Computed properties of TlIn3P2Bi2 (C2)

This crystal was modelled from In2PBi (I-42d) by replacing 25% of the In by Tl in an ordered pattern.

How was it computed?
r2SCAN: meta-GGA DFT, gave the structure
PBEsol: plane-wave DFT, relaxed for itself
MACE-MPA-0: machine-learned potential, relaxed for itself

Computing times, on virtual CPUs of a shared AMD EPYC server
Method | k-points | One run
r2SCAN | 8×8×8 | 2.9 min on 2 CPUs
PBEsol | 8×8×8 | 4 min on 1 CPU
HSE06 | 8×8×8 | 98 s on 16 CPUs
MACE-MPA-0 | n/a | under 1 s on 1 CPU
One run is the wall time to compute the 8-atom cell from scratch, at fixed geometry with those k-points, plus any analysis of its bands, orbitals and charges, which differs between methods.

The formation energy's elemental references include orthorhombic P.

Where are the atoms?
The crystal is monoclinic (C2). Its primitive cell in extended XYZ format, in Å:
8
Lattice="-3.2066 3.1855 6.2928 3.1826 -3.1855 6.2806 3.2066 3.1855 -6.2928" pbc="T T T"
P 3.212 -0.027 3.118
P 3.171 3.159 0.013
Tl 1.588 1.356 4.712
In 4.504 1.574 1.558
In 1.6 1.868 -1.575
In -1.328 1.575 7.866
Bi -0.041 3.211 3.111
Bi 0.035 0.026 0.032

What does the calculation predict?
Property | Method and value
Formation energy (eV/atom) | r2SCAN gives −0.093, PBEsol gives 0.030, MACE-MPA-0 gives −0.017
Volume per atom (Å³) | r2SCAN gives 31.99, PBEsol gives 31.44, MACE-MPA-0 gives 32.81
Bulk modulus (GPa) | MACE-MPA-0 gives 41

It has no band gap in r2SCAN. r2SCAN+D3(BJ) in a DFT program has no result, as its electronic state failed the program's own checks.

What is known of its stability?
At 0 K, r2SCAN finds no imaginary vibration at the zone centre.